Relaxed structures: ZrTiGe2Si2

Biaxial strain was applied to ZrTiGe2Si2 in the (001) plane. Positive strain is tensile. Indices refer to the conventional cell of the ordered crystal (P2). The atoms and the rest of the lattice relaxed, so that the only stress is the imposed one.

ZrTiGe2Si2 (P2), relaxed in r2SCAN (VASP):
{"group": "P2", "cell": {"a": 5.048, "b": 8.658, "c": 5.11, "beta": 119.53}, "sites": [["Ge", "1a", 0, 0.1618, 0], ["Ge", "1a", 0, 0.8404, 0], ["Ge", "1b", 0, 0.9227, 0.5], ["Ge", "1d", 0.5, 0.4014, 0.5], ["Si", "1b", 0, 0.5909, 0.5], ["Si", "1c", 0.5, 0.3362, 0], ["Si", "1c", 0.5, 0.6521, 0], ["Si", "1d", 0.5, 0.0911, 0.5], ["Ti", "1b", 0, 0.2502, 0.5], ["Ti", "1c", 0.5, 0.0041, 0], ["Zr", "1a", 0, 0.4991, 0], ["Zr", "1d", 0.5, 0.7501, 0.5]]}

ZrTiGe2Si2 (P2), -1% biaxial strain in the (001) plane, relaxed in r2SCAN (VASP):
{"group": "P2", "cell": {"a": 4.997, "b": 8.57, "c": 5.113, "beta": 119.19}, "sites": [["Ge", "1a", 0, 0.1609, 0], ["Ge", "1a", 0, 0.8408, 0], ["Ge", "1b", 0, 0.9219, 0.5], ["Ge", "1d", 0.5, 0.4016, 0.5], ["Si", "1b", 0, 0.5903, 0.5], ["Si", "1c", 0.5, 0.3362, 0], ["Si", "1c", 0.5, 0.6532, 0], ["Si", "1d", 0.5, 0.0919, 0.5], ["Ti", "1b", 0, 0.2501, 0.5], ["Ti", "1c", 0.5, 0.0037, 0], ["Zr", "1a", 0, 0.499, 0], ["Zr", "1d", 0.5, 0.7503, 0.5]]}

ZrTiGe2Si2 (P2), -1% biaxial strain in the (001) plane, relaxed in PBE (VASP):
{"group": "P2", "cell": {"a": 5.017, "b": 8.594, "c": 5.139, "beta": 119.11}, "sites": [["Ge", "1a", 0, 0.162, 0], ["Ge", "1a", 0, 0.8396, 0], ["Ge", "1b", 0, 0.9229, 0.5], ["Ge", "1d", 0.5, 0.4029, 0.5], ["Si", "1b", 0, 0.5893, 0.5], ["Si", "1c", 0.5, 0.3347, 0], ["Si", "1c", 0.5, 0.6547, 0], ["Si", "1d", 0.5, 0.0902, 0.5], ["Ti", "1b", 0, 0.2508, 0.5], ["Ti", "1c", 0.5, 0.0035, 0], ["Zr", "1a", 0, 0.4992, 0], ["Zr", "1d", 0.5, 0.7502, 0.5]]}

ZrTiGe2Si2 (P2), -0.5% biaxial strain in the (001) plane, relaxed in r2SCAN (VASP):
{"group": "P2", "cell": {"a": 5.022, "b": 8.614, "c": 5.112, "beta": 119.36}, "sites": [["Ge", "1a", 0, 0.1613, 0], ["Ge", "1a", 0, 0.8406, 0], ["Ge", "1b", 0, 0.9223, 0.5], ["Ge", "1d", 0.5, 0.4015, 0.5], ["Si", "1b", 0, 0.5906, 0.5], ["Si", "1c", 0.5, 0.3362, 0], ["Si", "1c", 0.5, 0.6527, 0], ["Si", "1d", 0.5, 0.0915, 0.5], ["Ti", "1b", 0, 0.2502, 0.5], ["Ti", "1c", 0.5, 0.0038, 0], ["Zr", "1a", 0, 0.499, 0], ["Zr", "1d", 0.5, 0.7502, 0.5]]}

ZrTiGe2Si2 (P2), -0.5% biaxial strain in the (001) plane, relaxed in PBE (VASP):
{"group": "P2", "cell": {"a": 5.043, "b": 8.637, "c": 5.137, "beta": 119.28}, "sites": [["Ge", "1a", 0, 0.1624, 0], ["Ge", "1a", 0, 0.8393, 0], ["Ge", "1b", 0, 0.9232, 0.5], ["Ge", "1d", 0.5, 0.4029, 0.5], ["Si", "1b", 0, 0.5896, 0.5], ["Si", "1c", 0.5, 0.3346, 0], ["Si", "1c", 0.5, 0.6543, 0], ["Si", "1d", 0.5, 0.0898, 0.5], ["Ti", "1b", 0, 0.2509, 0.5], ["Ti", "1c", 0.5, 0.0037, 0], ["Zr", "1a", 0, 0.4992, 0], ["Zr", "1d", 0.5, 0.7501, 0.5]]}

ZrTiGe2Si2 (P2), +0.5% biaxial strain in the (001) plane, relaxed in r2SCAN (VASP):
{"group": "P2", "cell": {"a": 5.073, "b": 8.7, "c": 5.109, "beta": 119.69}, "sites": [["Ge", "1a", 0, 0.1623, 0], ["Ge", "1a", 0, 0.8402, 0], ["Ge", "1b", 0, 0.9229, 0.5], ["Ge", "1d", 0.5, 0.4013, 0.5], ["Si", "1b", 0, 0.5912, 0.5], ["Si", "1c", 0.5, 0.3362, 0], ["Si", "1c", 0.5, 0.6515, 0], ["Si", "1d", 0.5, 0.0906, 0.5], ["Ti", "1b", 0, 0.2502, 0.5], ["Ti", "1c", 0.5, 0.0043, 0], ["Zr", "1a", 0, 0.4991, 0], ["Zr", "1d", 0.5, 0.75, 0.5]]}

ZrTiGe2Si2 (P2), +0.5% biaxial strain in the (001) plane, relaxed in PBE (VASP):
{"group": "P2", "cell": {"a": 5.093, "b": 8.724, "c": 5.134, "beta": 119.61}, "sites": [["Ge", "1a", 0, 0.1634, 0], ["Ge", "1a", 0, 0.8388, 0], ["Ge", "1b", 0, 0.924, 0.5], ["Ge", "1d", 0.5, 0.403, 0.5], ["Si", "1b", 0, 0.59, 0.5], ["Si", "1c", 0.5, 0.3343, 0], ["Si", "1c", 0.5, 0.6534, 0], ["Si", "1d", 0.5, 0.0888, 0.5], ["Ti", "1b", 0, 0.2511, 0.5], ["Ti", "1c", 0.5, 0.004, 0], ["Zr", "1a", 0, 0.4993, 0], ["Zr", "1d", 0.5, 0.7499, 0.5]]}

ZrTiGe2Si2 (P2), +1% biaxial strain in the (001) plane, relaxed in r2SCAN (VASP):
{"group": "P2", "cell": {"a": 5.098, "b": 8.743, "c": 5.108, "beta": 119.86}, "sites": [["Ge", "1a", 0, 0.1628, 0], ["Ge", "1a", 0, 0.84, 0], ["Ge", "1b", 0, 0.9232, 0.5], ["Ge", "1d", 0.5, 0.4013, 0.5], ["Si", "1b", 0, 0.5916, 0.5], ["Si", "1c", 0.5, 0.3363, 0], ["Si", "1c", 0.5, 0.6509, 0], ["Si", "1d", 0.5, 0.0902, 0.5], ["Ti", "1b", 0, 0.2503, 0.5], ["Ti", "1c", 0.5, 0.0045, 0], ["Zr", "1a", 0, 0.4992, 0], ["Zr", "1d", 0.5, 0.7499, 0.5]]}

ZrTiGe2Si2 (P2), +1% biaxial strain in the (001) plane, relaxed in PBE (VASP):
{"group": "P2", "cell": {"a": 5.119, "b": 8.767, "c": 5.132, "beta": 119.77}, "sites": [["Ge", "1a", 0, 0.1639, 0], ["Ge", "1a", 0, 0.8386, 0], ["Ge", "1b", 0, 0.9243, 0.5], ["Ge", "1d", 0.5, 0.4031, 0.5], ["Si", "1b", 0, 0.5903, 0.5], ["Si", "1c", 0.5, 0.3342, 0], ["Si", "1c", 0.5, 0.653, 0], ["Si", "1d", 0.5, 0.0882, 0.5], ["Ti", "1b", 0, 0.2512, 0.5], ["Ti", "1c", 0.5, 0.0042, 0], ["Zr", "1a", 0, 0.4994, 0], ["Zr", "1d", 0.5, 0.7497, 0.5]]}

ZrTiGe2Si2 (P2), +1% biaxial strain in the (001) plane, other dimensions held, relaxed in r2SCAN (VASP):
{"group": "P2", "cell": {"a": 5.098, "b": 8.743, "c": 5.123, "beta": 119.77}, "sites": [["Ge", "1a", 0, 0.1625, 0], ["Ge", "1a", 0, 0.8401, 0], ["Ge", "1b", 0, 0.923, 0.5], ["Ge", "1d", 0.5, 0.4012, 0.5], ["Si", "1b", 0, 0.5915, 0.5], ["Si", "1c", 0.5, 0.3366, 0], ["Si", "1c", 0.5, 0.6509, 0], ["Si", "1d", 0.5, 0.0905, 0.5], ["Ti", "1b", 0, 0.2502, 0.5], ["Ti", "1c", 0.5, 0.0045, 0], ["Zr", "1a", 0, 0.4992, 0], ["Zr", "1d", 0.5, 0.7499, 0.5]]}

ZrTiGe2Si2 (P2), +1% biaxial strain in the (001) plane, other dimensions held, relaxed in PBE (VASP):
{"group": "P2", "cell": {"a": 5.119, "b": 8.767, "c": 5.148, "beta": 119.69}, "sites": [["Ge", "1a", 0, 0.1637, 0], ["Ge", "1a", 0, 0.8387, 0], ["Ge", "1b", 0, 0.9242, 0.5], ["Ge", "1d", 0.5, 0.4029, 0.5], ["Si", "1b", 0, 0.5902, 0.5], ["Si", "1c", 0.5, 0.3344, 0], ["Si", "1c", 0.5, 0.6531, 0], ["Si", "1d", 0.5, 0.0885, 0.5], ["Ti", "1b", 0, 0.2511, 0.5], ["Ti", "1c", 0.5, 0.0042, 0], ["Zr", "1a", 0, 0.4994, 0], ["Zr", "1d", 0.5, 0.7497, 0.5]]}
